Relaxed structures: GeSi5N8

In GeSi5N8, one N atom in 16 (next to 1 Ge and 2 Si) was replaced by C or O. All runs used one cell of 28 atoms, in which the atoms and the lattice relaxed.

O substituting for N (next to 1 Ge and 2 Si) in GeSi5N8 (I-4), 1 in 16, relaxed in PBEsol (VASP):
28
Lattice="-0.0177 6.4614 -0.0142 6.5722 -0.0177 0.0537 -0.0542 0.0143 -6.6125" pbc="T T T"
N 1.453 3.012 -6.013
N 5.04 3.465 -5.989
Si 2.459 1.625 -5.739
Si 4.034 4.845 -5.72
N 1.394 0.22 -5.614
N 5.092 6.243 -5.552
Ge 6.517 3.221 -4.953
N 3.435 1.774 -4.26
N 3.02 4.69 -4.266
Si 1.547 5.664 -4.22
Si 4.895 0.769 -4.095
N 6.258 1.804 -3.862
N 0.193 4.666 -3.907
Si 3.257 3.23 -3.256
O 1.463 0.25 -2.899
N 4.848 6.255 -2.673
Si 0.674 1.668 -2.511
Si 5.787 4.835 -2.431
N 1.82 2.981 -2.264
N 4.703 3.444 -2.242
Ge 3.307 6.429 -1.611
N 0.25 5.042 -1.05
N 6.35 1.428 -0.972
Si 4.919 2.458 -0.789
Si 1.662 3.993 -0.816
N 3.557 1.459 -0.489
N 3.083 4.929 -0.505
Si 0.012 0.008 -0.016
